Relaxed structures: TiWC

One point defect at a time was put into TiWC: Ti vacancy; W interstitial. The perfect cell has 27 atoms. Its lattice was held, and the atoms relaxed.

A neutral Ti vacancy in TiWC (P3m1), 27-atom cell, relaxed in PBE (GPAW):
{"group": "R3m", "cell": {"a": 9.025, "c": 14.5}, "sites": [["C", "9b", 0.105, 0.5525, 0.5524], ["C", "9b", 0.1076, 0.5538, 0.8918], ["C", "9b", 0.1086, 0.5543, 0.2227], ["Ti", "3a", 0, 0, 0.3087], ["Ti", "3a", 0, 0, 0.6378], ["Ti", "18c", 0.0008, 0.3289, 0.9726], ["W", "9b", 0.2127, 0.1063, 0.1381], ["W", "9b", 0.216, 0.108, 0.8052], ["W", "9b", 0.2216, 0.4432, 0.1381]]}

A neutral W interstitial in TiWC (P3m1), 27-atom cell, relaxed in PBE (GPAW):
{"group": "R3m", "cell": {"a": 9.025, "c": 14.5}, "sites": [["C", "3a", 0, 0, 0.0097], ["C", "3a", 0, 0, 0.3217], ["C", "3a", 0, 0, 0.6689], ["C", "18c", 0.0004, 0.3342, 0.6685], ["Ti", "9b", 0.2062, 0.4125, 0.7461], ["Ti", "9b", 0.2155, 0.1077, 0.4129], ["Ti", "9b", 0.2204, 0.1102, 0.7543], ["W", "3a", 0, 0, 0.1656], ["W", "9b", 0.0703, 0.5352, 0.9177], ["W", "9b", 0.1084, 0.2167, 0.9189], ["W", "9b", 0.1095, 0.219, 0.5799]]}
